InGaV2O8 (C2/m)

This crystal was derived from InVO4 (Cmcm) by replacing 50% of the In by Ga in an ordered pattern.

We optimised the atoms and lattice with plane-wave r2SCAN in VASP, keeping the symmetry. We then ran the hybrid HSE06 (VASP) on the result. For comparison we relaxed it with PBEsol (VASP).

Computing times, on virtual CPUs of a shared Intel Xeon server
Method | k-points | One run
r2SCAN (VASP) | 6×6×4 | 5.2 min on 2 CPUs
PBEsol (VASP) | 6×6×4 | 4.8 min on 1 CPU
rSCAN (VASP) | 6×6×4 | 6.7 min on 2 CPUs
TASK (VASP) | 6×6×4 | 18 min on 2 CPUs
PBE0 (VASP) | 3×3×2 | 4.6 min on 12 CPUs
HSE06 (VASP) | 3×3×2 | 4.4 min on 12 CPUs
HSE06+BSE (VASP) | 6×6×4 | 28 min on 16 CPUs
One run is the wall time to compute the 12-atom cell from scratch, at fixed geometry with those k-points, plus any analysis of its bands, orbitals and charges, which differs between methods. The time of a method with +BSE in its name includes its semilocal bands and screening, but not the run whose gap it borrows.

The thermal expansion is from quasi-harmonic theory to first order, for the perfect crystal. Against 74 measured crystals, r2SCAN's mean coefficient was typically 10% off, and one time in ten 30% or more. PBEsol's was no worse, at 9% and 21%. The phonons were computed in supercells, with k-meshes of their own. The learned potential's expansion is only a rough guide: typically 10% off PBEsol's, and at times a third or more.

Monoclinic, C2/m (No. 12), with a = 8.350 Å, b = 5.658 Å, c = 6.363 Å, β = 90.0°
O 4i (0.232, 0, 0.462), 4i (0.256, 0, 0.039), 8j (0.023, 0.238, 0.731)
V 4i (0.360, 0, 0.262)
Ga 2c (0, 0, 1/2)
In 2a (0, 0, 0)

Method | Band gap (eV) | Formation energy (eV/atom) | Volume per atom (Å³) | Mean linear thermal expansion coefficient at 300 K (10⁻⁶/K)
r2SCAN | 3.54 | −2.332 | 12.53 | 5.36
HSE06 | 4.70 | n/a | n/a | n/a
PBEsol | 3.09 | −2.163 | 12.52 | 5.56

In r2SCAN the gap is nearly direct; the valence edge is mainly O p; the conduction edge is mainly V d. Excitons were added by the Bethe-Salpeter equation (HSE06+BSE, in VASP), on PBEsol bands moved rigidly to the gap of HSE06. In tests, such excitons' binding energies lay up to 35% above those of published calculations. The ions are held still. In a polar crystal their screening weakens the real binding, at times severalfold if it is well under 1 eV. The equation's k-mesh and limited bands can put its refractive index 5% off, or 10% near the absorption edge. HSE06's gap is often 1 to 3 eV too narrow in a wide-gap crystal, and about 1 eV in a thin film, which puts the excitons too low by as much, and an index up to 15% too high. In HSE06+BSE, the lowest direct exciton's binding energy is 1.05 eV, the lowest bright exciton's energy is 3.79 eV and the mean refractive index at 589 nm is 2.14. The binding energy counts from the smallest direct gap, and that exciton is dark or weak.

At 0 K, r2SCAN finds no imaginary vibration at the zone centre.